Relaxed structures: Cd2Sb2O5

In Cd2Sb2O5, every Cd atom was replaced by Mn, Zn or Pb. Each began in the structure of Cd2Sb2O5, and the atoms and the lattice relaxed within its symmetry.

Zn2Sb2O5 (P-3m1), held on the lattice of Cd2Sb2O5, relaxed in rev-vdW-DF2 (VASP):
{"group": "P-3m1", "cell": {"a": 3.461, "c": 12.793}, "sites": [["O", "1a", 0, 0, 0], ["O", "2d", "1/3", "2/3", 0.1717], ["O", "2d", "1/3", "2/3", 0.6276], ["Sb", "2c", 0, 0, 0.2993], ["Zn", "2d", "1/3", "2/3", 0.913]]}
